Relaxed structures: Sn3N4

In Sn3N4, one Sn atom in 12 (site 1 of 2) was replaced by Ga, Ge or Ce. All runs used one cell of 28 atoms, in which the atoms and the lattice relaxed.

Ga substituting for Sn (site 1 of 2) in Sn3N4 (P31c), 1 in 12, spin-polarized, relaxed in PBEsol:
28
Lattice="-0.0148 -0.0123 6.5318 9.0611 -0.0205 -0.0204 -4.5483 7.8856 -0.0046" pbc="T T T"
Sn 4.169 5.813 -0.003
N -0.16 5.24 0.901
Sn 1.414 3.979 1.222
Sn 0.282 7.202 1.235
Ga -1.902 4.487 1.29
N -1.328 2.651 1.514
N 2.918 5.366 1.528
N 2.964 0.092 1.604
N 1.316 3.015 3.019
N -2.571 5.162 2.974
N 1.255 7.554 3.002
Sn -0.427 1.984 3.209
Sn 2.979 6.498 3.227
Sn -2.59 7.188 3.192
N -4.534 7.86 3.205
N 4.535 2.646 4.095
Sn 4.88 0.688 4.501
Sn 2.664 3.307 4.498
Sn 6.085 3.91 4.531
N 2.927 0.087 4.804
N 7.439 2.372 4.758
N 3.142 5.277 4.826
N 1.806 2.668 6.243
N 5.798 0.262 6.278
N 5.933 4.823 6.362
Sn 1.922 0.643 6.489
Sn 7.528 1.32 6.503
N 4.506 7.826 6.487

Ge substituting for Sn (site 1 of 2) in Sn3N4 (P31c), 1 in 12, relaxed in PBEsol:
28
Lattice="-0.054 -0.0198 6.525 9.0337 0.0107 -0.0748 -4.5077 7.825 0.0137" pbc="T T T"
Sn 4.19 5.832 0.006
N -0.19 5.173 0.885
Sn 1.417 3.963 1.214
Sn 0.298 7.126 1.232
Ge -1.853 4.464 1.314
N 2.858 5.41 1.468
N 2.951 0.1 1.571
N -1.423 2.66 1.556
N -2.567 5.113 2.934
N 1.3 3.014 3.012
N 1.228 7.445 3.025
N -0.019 0.007 3.122
Sn -0.444 1.999 3.245
Sn 3 6.49 3.207
Sn -2.6 7.164 3.157
N 4.506 2.594 4.064
Sn 4.814 0.642 4.489
Sn 2.659 3.289 4.481
Sn 6.001 3.917 4.479
N 7.417 2.444 4.742
N 3.371 5.207 4.728
N 2.872 0.033 4.787
N 1.783 2.669 6.219
N 5.754 0.236 6.257
N -0.051 -0.02 6.449
N 5.909 4.777 6.382
Sn 1.867 0.642 6.451
Sn 7.456 1.342 6.453

Ce substituting for Sn (site 1 of 2) in Sn3N4 (P31c), 1 in 12, relaxed in PBEsol:
28
Lattice="0.0822 -0.0003 6.6495 9.1969 0.0018 0.1139 -4.5968 7.8833 -0.0573" pbc="T T T"
Sn 1.935 0.597 0.026
N 0.234 5.296 0.89
Ce -1.854 4.724 1.129
Sn 0.409 7.267 1.324
Sn 1.677 3.966 1.373
N -1.666 7.533 1.499
N -1.31 2.594 1.566
N 3.228 5.298 1.667
N 1.44 2.916 3.129
N -2.631 5.232 3.111
N 1.367 7.616 3.104
Sn -0.39 1.982 3.274
Sn 3.104 6.515 3.303
Sn -2.629 7.241 3.337
N 4.63 7.87 3.392
N 4.607 2.611 4.197
Sn 6.136 3.878 4.639
Sn 4.999 0.674 4.702
Sn 2.733 3.294 4.671
N 3.033 0.095 4.958
N 7.686 2.548 5.007
N 3.032 5.32 4.95
N 5.913 4.939 6.351
N 5.951 0.426 6.509
N 2.076 2.634 6.507
Sn 4.156 5.917 6.565
N 9.256 0.012 6.694
Sn 7.756 1.393 6.713
